Relaxed structures: Zn2SiO4

Biaxial strain was applied to Zn2SiO4 in the (001) plane. Positive strain is tensile. The atoms and the rest of the lattice relaxed, so that the only stress is the imposed one.

Zn2SiO4 (Imma), relaxed in HSE06 (VASP):
{"group": "Imma", "cell": {"a": 5.752, "b": 11.525, "c": 8.433}, "sites": [["O", "4e", 0, 0.25, 0.2864], ["O", "4e", 0, 0.25, 0.7866], ["O", "8h", 0, 0.0126, 0.7577], ["O", "16j", 0.236, 0.1229, 0.9912], ["Si", "8h", 0, 0.1209, 0.8831], ["Zn", "4b", 0, 0, 0.5], ["Zn", "4e", 0, 0.25, 0.5312], ["Zn", "8g", 0.25, 0.1257, 0.25]]}

Zn2SiO4 (Imma), -3% biaxial strain in the (001) plane, relaxed in HSE06 (VASP):
{"group": "Imma", "cell": {"a": 5.58, "b": 11.18, "c": 8.796}, "sites": [["O", "4e", 0, 0.25, 0.2101], ["O", "4e", 0, 0.25, 0.7131], ["O", "8h", 0, 0.0116, 0.7404], ["O", "16j", 0.2371, 0.1229, 0.5102], ["Si", "8h", 0, 0.1204, 0.6175], ["Zn", "4a", 0, 0, 0], ["Zn", "4e", 0, 0.25, 0.9685], ["Zn", "8g", 0.25, 0.1242, 0.25]]}

Zn2SiO4 (Imma), -3% biaxial strain in the (001) plane, relaxed in PBEsol (GPAW):
{"group": "Imma", "cell": {"a": 5.581, "b": 11.186, "c": 8.726}, "sites": [["O", "4e", 0, 0.25, 0.2105], ["O", "4e", 0, 0.25, 0.7175], ["O", "8h", 0, 0.0102, 0.7438], ["O", "16j", 0.2387, 0.1231, 0.5078], ["Si", "8h", 0, 0.1198, 0.618], ["Zn", "4a", 0, 0, 0], ["Zn", "4e", 0, 0.25, 0.9687], ["Zn", "8g", 0.25, 0.1249, 0.25]]}

Zn2SiO4 (Imma), -3% biaxial strain in the (001) plane, relaxed in r2SCAN (VASP):
{"group": "Imma", "cell": {"a": 5.577, "b": 11.17, "c": 8.738}, "sites": [["O", "4e", 0, 0.25, 0.2114], ["O", "4e", 0, 0.25, 0.7148], ["O", "8h", 0, 0.0113, 0.7416], ["O", "16j", 0.2374, 0.123, 0.5096], ["Si", "8h", 0, 0.1203, 0.6179], ["Zn", "4a", 0, 0, 0], ["Zn", "4e", 0, 0.25, 0.9691], ["Zn", "8g", 0.25, 0.1243, 0.25]]}

Zn2SiO4 (Imma), -1.5% biaxial strain in the (001) plane, relaxed in HSE06 (VASP):
{"group": "Imma", "cell": {"a": 5.666, "b": 11.352, "c": 8.604}, "sites": [["O", "4e", 0, 0.25, 0.2123], ["O", "4e", 0, 0.25, 0.7134], ["O", "8h", 0, 0.012, 0.7414], ["O", "16j", 0.2367, 0.1229, 0.5095], ["Si", "8h", 0, 0.1206, 0.6172], ["Zn", "4a", 0, 0, 0], ["Zn", "4e", 0, 0.25, 0.9688], ["Zn", "8g", 0.25, 0.1249, 0.25]]}

Zn2SiO4 (Imma), -1.5% biaxial strain in the (001) plane, relaxed in PBEsol (GPAW):
{"group": "Imma", "cell": {"a": 5.667, "b": 11.359, "c": 8.552}, "sites": [["O", "4e", 0, 0.25, 0.2871], ["O", "4e", 0, 0.25, 0.7825], ["O", "8h", 0, 0.0102, 0.756], ["O", "16j", 0.2387, 0.1231, 0.9925], ["Si", "8h", 0, 0.12, 0.8823], ["Zn", "4b", 0, 0, 0.5], ["Zn", "4e", 0, 0.25, 0.5304], ["Zn", "8g", 0.25, 0.1255, 0.25]]}

Zn2SiO4 (Imma), -1.5% biaxial strain in the (001) plane, relaxed in r2SCAN (VASP):
{"group": "Imma", "cell": {"a": 5.664, "b": 11.342, "c": 8.56}, "sites": [["O", "4e", 0, 0.25, 0.2135], ["O", "4e", 0, 0.25, 0.715], ["O", "8h", 0, 0.0116, 0.7424], ["O", "16j", 0.2372, 0.123, 0.5092], ["Si", "8h", 0, 0.1206, 0.6176], ["Zn", "4a", 0, 0, 0], ["Zn", "4e", 0, 0.25, 0.9693], ["Zn", "8g", 0.25, 0.1249, 0.25]]}

Zn2SiO4 (Imma), +1.5% biaxial strain in the (001) plane, relaxed in HSE06 (VASP):
{"group": "Imma", "cell": {"a": 5.838, "b": 11.698, "c": 8.281}, "sites": [["O", "4e", 0, 0.25, 0.2143], ["O", "4e", 0, 0.25, 0.7132], ["O", "8h", 0, 0.0136, 0.7433], ["O", "16j", 0.2348, 0.1229, 0.508], ["Si", "8h", 0, 0.1211, 0.6164], ["Zn", "4a", 0, 0, 0], ["Zn", "4e", 0, 0.25, 0.9685], ["Zn", "8g", 0.25, 0.1267, 0.25]]}

Zn2SiO4 (Imma), +1.5% biaxial strain in the (001) plane, relaxed in PBEsol (GPAW):
{"group": "Imma", "cell": {"a": 5.84, "b": 11.705, "c": 8.242}, "sites": [["O", "4e", 0, 0.25, 0.2154], ["O", "4e", 0, 0.25, 0.7169], ["O", "8h", 0, 0.0111, 0.7447], ["O", "16j", 0.2376, 0.1231, 0.5069], ["Si", "8h", 0, 0.1205, 0.6169], ["Zn", "4a", 0, 0, 0], ["Zn", "4e", 0, 0.25, 0.9698], ["Zn", "8g", 0.25, 0.1271, 0.25]]}

Zn2SiO4 (Imma), +1.5% biaxial strain in the (001) plane, relaxed in r2SCAN (VASP):
{"group": "Imma", "cell": {"a": 5.836, "b": 11.688, "c": 8.248}, "sites": [["O", "4e", 0, 0.25, 0.2152], ["O", "4e", 0, 0.25, 0.7147], ["O", "8h", 0, 0.013, 0.7439], ["O", "16j", 0.2353, 0.123, 0.5078], ["Si", "8h", 0, 0.1211, 0.6168], ["Zn", "4a", 0, 0, 0], ["Zn", "4e", 0, 0.25, 0.9689], ["Zn", "8g", 0.25, 0.1267, 0.25]]}

Zn2SiO4 (Imma), +3% biaxial strain in the (001) plane, relaxed in HSE06 (VASP):
{"group": "Imma", "cell": {"a": 5.925, "b": 11.871, "c": 8.143}, "sites": [["O", "4e", 0, 0.25, 0.2856], ["O", "4e", 0, 0.25, 0.7871], ["O", "8h", 0, 0.0151, 0.7557], ["O", "16j", 0.2331, 0.123, 0.993], ["Si", "8h", 0, 0.1215, 0.8841], ["Zn", "4b", 0, 0, 0.5], ["Zn", "4e", 0, 0.25, 0.5322], ["Zn", "8g", 0.25, 0.128, 0.25]]}

Zn2SiO4 (Imma), +3% biaxial strain in the (001) plane, relaxed in PBEsol (GPAW):
{"group": "Imma", "cell": {"a": 5.926, "b": 11.878, "c": 8.106}, "sites": [["O", "4e", 0, 0.25, 0.2157], ["O", "4e", 0, 0.25, 0.7164], ["O", "8h", 0, 0.0122, 0.7454], ["O", "16j", 0.2362, 0.1231, 0.5063], ["Si", "8h", 0, 0.1208, 0.6165], ["Zn", "4a", 0, 0, 0], ["Zn", "4e", 0, 0.25, 0.9693], ["Zn", "8g", 0.25, 0.1283, 0.25]]}

Zn2SiO4 (Imma), +3% biaxial strain in the (001) plane, relaxed in r2SCAN (VASP):
{"group": "Imma", "cell": {"a": 5.922, "b": 11.86, "c": 8.112}, "sites": [["O", "4e", 0, 0.25, 0.2847], ["O", "4e", 0, 0.25, 0.7856], ["O", "8h", 0, 0.0144, 0.755], ["O", "16j", 0.2337, 0.1231, 0.9931], ["Si", "8h", 0, 0.1214, 0.8837], ["Zn", "4b", 0, 0, 0.5], ["Zn", "4e", 0, 0.25, 0.5316], ["Zn", "8g", 0.25, 0.1279, 0.25]]}

Zn2SiO4 (Imma), +3% biaxial strain in the (001) plane, other dimensions held, relaxed in HSE06 (VASP):
{"group": "Imma", "cell": {"a": 5.925, "b": 11.871, "c": 8.433}, "sites": [["O", "4e", 0, 0.25, 0.2114], ["O", "4e", 0, 0.25, 0.7097], ["O", "8h", 0, 0.0152, 0.7418], ["O", "16j", 0.2334, 0.1227, 0.5078], ["Si", "8h", 0, 0.1214, 0.6154], ["Zn", "4a", 0, 0, 0], ["Zn", "4e", 0, 0.25, 0.9684], ["Zn", "8g", 0.25, 0.1267, 0.25]]}

Zn2SiO4 (Imma), +3% biaxial strain in the (001) plane, other dimensions held, relaxed in PBEsol (GPAW):
{"group": "Imma", "cell": {"a": 5.926, "b": 11.878, "c": 8.39}, "sites": [["O", "4e", 0, 0.25, 0.2121], ["O", "4e", 0, 0.25, 0.7138], ["O", "8h", 0, 0.0127, 0.7437], ["O", "16j", 0.236, 0.1228, 0.5068], ["Si", "8h", 0, 0.1207, 0.616], ["Zn", "4a", 0, 0, 0], ["Zn", "4e", 0, 0.25, 0.9692], ["Zn", "8g", 0.25, 0.1271, 0.25]]}

Zn2SiO4 (Imma), +3% biaxial strain in the (001) plane, other dimensions held, relaxed in r2SCAN (VASP):
{"group": "Imma", "cell": {"a": 5.922, "b": 11.86, "c": 8.395}, "sites": [["O", "4e", 0, 0.25, 0.2877], ["O", "4e", 0, 0.25, 0.7885], ["O", "8h", 0, 0.0146, 0.7572], ["O", "16j", 0.2338, 0.1228, 0.9923], ["Si", "8h", 0, 0.1213, 0.8841], ["Zn", "4b", 0, 0, 0.5], ["Zn", "4e", 0, 0.25, 0.5312], ["Zn", "8g", 0.25, 0.1268, 0.25]]}
